VSnTe4 (P2/m)

This crystal was modelled from VSnSe4 (P2/m; itself made from SnSe2 by substitution) by replacing Se by Te.

The geometry is from PBE+D3(BJ) (420 eV cutoff) under symmetry constraints.

Computing times, on virtual CPUs of a shared Intel Xeon (Granite Rapids) server
Method | k-points | One run
PBE+D3(BJ) | 5×8×2 | 2.2 min on 4 CPUs
HSEsol | 3×4×1 | 9.5 min on 2 CPUs
One run is the wall time to compute the 12-atom cell from scratch, at fixed geometry with those k-points, plus any analysis of its bands, orbitals and charges, which differs between methods.

The density of states is a broadened average over interpolated bands, and can be 20% or more from the value at the Fermi level itself. Bulk VSnTe4 was computed with one antiparallel order, which can lower its symmetry. At its relaxed geometry under PBE+D3(BJ), the parallel order ends about 25 meV per magnetic atom higher, and no other order was tried.

data_VSnTe4
_symmetry_space_group_name_H-M 'P2/m'
_symmetry_Int_Tables_number 10
_cell_length_a 6.023
_cell_length_b 3.744
_cell_length_c 7.36
_cell_angle_alpha 90
_cell_angle_beta 95.05
_cell_angle_gamma 90
loop_
_atom_site_label
_atom_site_fract_x
_atom_site_fract_y
_atom_site_fract_z
V1 0 0.5 0.5
Te1 0.7177 0.5 0.1988
Te2 0.2623 0 0.3611
Sn1 0 0 0

Formation energy (eV/atom): PBE+D3(BJ) gives −0.189
Volume per atom (Å³): PBE+D3(BJ) gives 27.55
Density of states within 0.4 eV of E_F (states/eV per atom): PBE+D3(BJ) gives 0.65

It has no band gap in PBE+D3(BJ), and the states at the Fermi level are mainly Te p and V d.